Crystal record: ZrHf2Ru3 (P4/mmm)

This crystal was derived from ZrTi2Ru3 (P4/mmm) by replacing Ti by Hf.

How was it computed?
Our DFT code relaxed the cell in r2SCAN, with our DFT code's soft PAW datasets, plane waves to 500 eV, Gaussian smearing of 0.1 eV. A copy was also relaxed with PBEsol (our DFT code).

Computing times, on virtual CPUs of a shared Intel Xeon server
Method | k-points | One run
r2SCAN (our DFT code) | 13×13×4 | 1.7 min on 1 CPU
PBEsol (our DFT code) | 13×13×4 | 78 s on 1 CPU
OFR2 (VASP) | 13×13×4 | not given
r2SCAN+SOC (our DFT code) | 13×13×4 | 2.1 min on 2 CPUs
HSE06 (our DFT code) | 11×11×3 | 54 s on 6 CPUs
HSE12s (our DFT code) | 11×11×3 | 62 s on 6 CPUs
One run is the wall time to compute the 6-atom cell from scratch, at fixed geometry with those k-points, plus any analysis of its bands, orbitals and charges, which differs between methods.

The plasma energy is the unscreened one, from the bands' slopes on the Fermi surface, which was sampled on a fine grid of its own, and not on the k-mesh. It is not the plasmon's energy, which is shifted by transitions between bands. Among metals that have been measured, Drude fits to optical data mostly come within 10% of such values for simple and noble metals. They are up to about 40% lower for transition metals and their compounds, and lower still for strongly correlated ones. The mean over directions is a root mean square. Spin-orbit coupling can matter with Hf: in tests on metals with 5d elements, it lowered the plasma energy by 5% typically and 17% at most. The resistivity is only the part that phonons cause in a perfect, ordered crystal, by the Boltzmann equation with harmonic phonons and no thermal expansion. In tests, half of 74 compounds measured 1.1 to 2 times r2SCAN's value, or 1.2 to 2.1 times PBEsol's, in part from their defects. A quarter measured more, carbides often several times as much, and a few about a third less than was computed. Spin-orbit coupling is left out, and can matter with Hf: in tests with Ta, W, Re, Ir and Pt, leaving it out put the resistivity 4 to 36% low. The mean over directions is the inverse of the mean conductivity, and is near a polycrystal's value.

Where are the atoms?
The crystal is tetragonal (P4/mmm). Its primitive cell in fractional coordinates:
a, b, c = 3.24, 3.24, 9.719 Å; α, β, γ = 90°, 90°, 90°
Hf 0 0 0.334
Hf 0 0 0.666
Zr 0 0 0
Ru 0.5 0.5 0.5
Ru 0.5 0.5 0.1688
Ru 0.5 0.5 0.8312

What does the calculation predict?
Formation energy (eV/atom): r2SCAN gives −0.819, PBEsol gives −0.720
Volume per atom (Å³): r2SCAN gives 17.00, PBEsol gives 16.64
Resistivity from phonons at 300 K (mean over directions), in μΩ cm: r2SCAN gives 6.16, PBEsol gives 6.07
Drude plasma energy (mean over directions), in eV: r2SCAN gives 4.33, PBEsol gives 4.52

It has no band gap in r2SCAN. It has none in HSE06 or HSE12s either.

What is known of its stability?
At 0 K, r2SCAN finds no imaginary vibration in a supercell of 192 atoms.